Relaxed structures: Cr4Zn2CAs

In Cr4Zn2CAs, every Zn atom was replaced by Mg, Mn, Co or Cd. Each began in the structure of Cr4Zn2CAs, and the atoms and the lattice relaxed within its symmetry.

Cr4Zn2CAs (P-3m1), spin-polarized, relaxed in r2SCAN (doubtful):
{"group": "P-3m1", "cell": {"a": 2.969, "c": 14.316}, "sites": [["As", "1b", 0, 0, 0.5], ["C", "1a", 0, 0, 0], ["Cr", "2d", "1/3", "2/3", 0.0702], ["Cr", "2d", "1/3", "2/3", 0.3637], ["Zn", "2d", "1/3", "2/3", 0.7819]]}

Cr4Zn2CAs (P-3m1), spin-polarized, relaxed in HSE06 (doubtful):
{"group": "P-3m1", "cell": {"a": 3.042, "c": 15.027}, "sites": [["As", "1b", 0, 0, 0.5], ["C", "1a", 0, 0, 0], ["Cr", "2d", "1/3", "2/3", 0.0738], ["Cr", "2d", "1/3", "2/3", 0.3672], ["Zn", "2d", "1/3", "2/3", 0.7783]]}

Cr4Zn2CAs (P-3m1), spin-polarized, relaxed in HISS (doubtful):
{"group": "P-3m1", "cell": {"a": 3.045, "c": 15.462}, "sites": [["As", "1b", 0, 0, 0.5], ["C", "1a", 0, 0, 0], ["Cr", "2d", "1/3", "2/3", 0.072], ["Cr", "2d", "1/3", "2/3", 0.3628], ["Zn", "2d", "1/3", "2/3", 0.7792]]}

Cr4Mg2CAs (P-3m1), spin-polarized, relaxed in r2SCAN (doubtful):
{"group": "P-3m1", "cell": {"a": 3.04, "c": 15.471}, "sites": [["As", "1b", 0, 0, 0.5], ["C", "1a", 0, 0, 0], ["Cr", "2d", "1/3", "2/3", 0.063], ["Cr", "2d", "1/3", "2/3", 0.3742], ["Mg", "2d", "1/3", "2/3", 0.7829]]}

Cr4Mg2CAs (P-3m1), spin-polarized, relaxed in HSE06 (doubtful):
{"group": "P-3m1", "cell": {"a": 3.109, "c": 16.097}, "sites": [["As", "1b", 0, 0, 0.5], ["C", "1a", 0, 0, 0], ["Cr", "2d", "1/3", "2/3", 0.0678], ["Cr", "2d", "1/3", "2/3", 0.3777], ["Mg", "2d", "1/3", "2/3", 0.7742]]}

Cr4Mg2CAs (P-3m1), spin-polarized, relaxed in HISS (doubtful):
{"group": "P-3m1", "cell": {"a": 3.118, "c": 16.378}, "sites": [["As", "1b", 0, 0, 0.5], ["C", "1a", 0, 0, 0], ["Cr", "2d", "1/3", "2/3", 0.0664], ["Cr", "2d", "1/3", "2/3", 0.3744], ["Mg", "2d", "1/3", "2/3", 0.7753]]}

Cr4Mn2CAs (P-3m1), unstable to distortion according to a learned potential, relaxed in r2SCAN:
{"group": "P-3m1", "cell": {"a": 2.768, "c": 13.604}, "sites": [["As", "1b", 0, 0, 0.5], ["C", "1a", 0, 0, 0], ["Cr", "2d", "1/3", "2/3", 0.0795], ["Cr", "2d", "1/3", "2/3", 0.3485], ["Mn", "2d", "1/3", "2/3", 0.769]]}

Cr4Mn2CAs (P-3m1), unstable to distortion according to a learned potential, relaxed in HSE06:
{"group": "P-3m1", "cell": {"a": 2.767, "c": 13.423}, "sites": [["As", "1b", 0, 0, 0.5], ["C", "1a", 0, 0, 0], ["Cr", "2d", "1/3", "2/3", 0.0787], ["Cr", "2d", "1/3", "2/3", 0.3447], ["Mn", "2d", "1/3", "2/3", 0.7678]]}

Cr4Mn2CAs (P-3m1), unstable to distortion according to a learned potential, relaxed in HISS:
{"group": "P-3m1", "cell": {"a": 2.76, "c": 13.312}, "sites": [["As", "1b", 0, 0, 0.5], ["C", "1a", 0, 0, 0], ["Cr", "2d", "1/3", "2/3", 0.0787], ["Cr", "2d", "1/3", "2/3", 0.344], ["Mn", "2d", "1/3", "2/3", 0.7678]]}

Cr4Co2CAs (P-3m1), relaxed in r2SCAN:
{"group": "P-3m1", "cell": {"a": 2.7, "c": 13.906}, "sites": [["As", "1b", 0, 0, 0.5], ["C", "1a", 0, 0, 0], ["Co", "2d", "1/3", "2/3", 0.7769], ["Cr", "2d", "1/3", "2/3", 0.08], ["Cr", "2d", "1/3", "2/3", 0.3541]]}

Cr4Co2CAs (P-3m1), relaxed in HSE06:
{"group": "P-3m1", "cell": {"a": 2.691, "c": 13.697}, "sites": [["As", "1b", 0, 0, 0.5], ["C", "1a", 0, 0, 0], ["Co", "2d", "1/3", "2/3", 0.7774], ["Cr", "2d", "1/3", "2/3", 0.0788], ["Cr", "2d", "1/3", "2/3", 0.3534]]}

Cr4Co2CAs (P-3m1), relaxed in HISS:
{"group": "P-3m1", "cell": {"a": 2.681, "c": 13.574}, "sites": [["As", "1b", 0, 0, 0.5], ["C", "1a", 0, 0, 0], ["Co", "2d", "1/3", "2/3", 0.7781], ["Cr", "2d", "1/3", "2/3", 0.0789], ["Cr", "2d", "1/3", "2/3", 0.355]]}

Cr4Cd2CAs (P-3m1), not the ground state, relaxed in r2SCAN (doubtful):
{"group": "P-3m1", "cell": {"a": 2.878, "c": 15.031}, "sites": [["As", "1b", 0, 0, 0.5], ["C", "1a", 0, 0, 0], ["Cd", "2d", "1/3", "2/3", 0.7745], ["Cr", "2d", "1/3", "2/3", 0.0671], ["Cr", "2d", "1/3", "2/3", 0.3793]]}

Cr4Cd2CAs (P-3m1), not the ground state, relaxed in HSE06 (doubtful):
{"group": "P-3m1", "cell": {"a": 2.856, "c": 15.047}, "sites": [["As", "1b", 0, 0, 0.5], ["C", "1a", 0, 0, 0], ["Cd", "2d", "1/3", "2/3", 0.7738], ["Cr", "2d", "1/3", "2/3", 0.0663], ["Cr", "2d", "1/3", "2/3", 0.3806]]}

Cr4Cd2CAs (P-3m1), not the ground state, relaxed in HISS (doubtful):
{"group": "P-3m1", "cell": {"a": 2.866, "c": 14.989}, "sites": [["As", "1b", 0, 0, 0.5], ["C", "1a", 0, 0, 0], ["Cd", "2d", "1/3", "2/3", 0.7712], ["Cr", "2d", "1/3", "2/3", 0.0662], ["Cr", "2d", "1/3", "2/3", 0.3817]]}

Cr4Co2CAs (P-3m1), held on the lattice of Cr4Zn2CAs, spin-polarized, relaxed in PBEsol:
{"group": "P-3m1", "cell": {"a": 2.779, "c": 14.224}, "sites": [["As", "1b", 0, 0, 0.5], ["C", "1a", 0, 0, 0], ["Co", "2d", "1/3", "2/3", 0.7775], ["Cr", "2d", "1/3", "2/3", 0.0765], ["Cr", "2d", "1/3", "2/3", 0.3522]]}

Cr4Co2CAs (P-3m1), held on the lattice of Cr4Zn2CAs, spin-polarized, relaxed in r2SCAN (doubtful):
{"group": "P-3m1", "cell": {"a": 2.956, "c": 14.282}, "sites": [["As", "1b", 0, 0, 0.5], ["C", "1a", 0, 0, 0], ["Co", "2d", "1/3", "2/3", 0.7871], ["Cr", "2d", "1/3", "2/3", 0.0753], ["Cr", "2d", "1/3", "2/3", 0.3529]]}

Cr4Co2CAs (P-3m1), held on the lattice of Cr4Zn2CAs, spin-polarized, relaxed in HSE06 (doubtful):
{"group": "P-3m1", "cell": {"a": 2.986, "c": 14.867}, "sites": [["As", "1b", 0, 0, 0.5], ["C", "1a", 0, 0, 0], ["Co", "2d", "1/3", "2/3", 0.7735], ["Cr", "2d", "1/3", "2/3", 0.0751], ["Cr", "2d", "1/3", "2/3", 0.3671]]}

Cr4Co2CAs (P-3m1), held on the lattice of Cr4Zn2CAs, spin-polarized, relaxed in HISS (doubtful):
{"group": "P-3m1", "cell": {"a": 3.044, "c": 15.464}, "sites": [["As", "1b", 0, 0, 0.5], ["C", "1a", 0, 0, 0], ["Co", "2d", "1/3", "2/3", 0.7755], ["Cr", "2d", "1/3", "2/3", 0.0713], ["Cr", "2d", "1/3", "2/3", 0.3666]]}
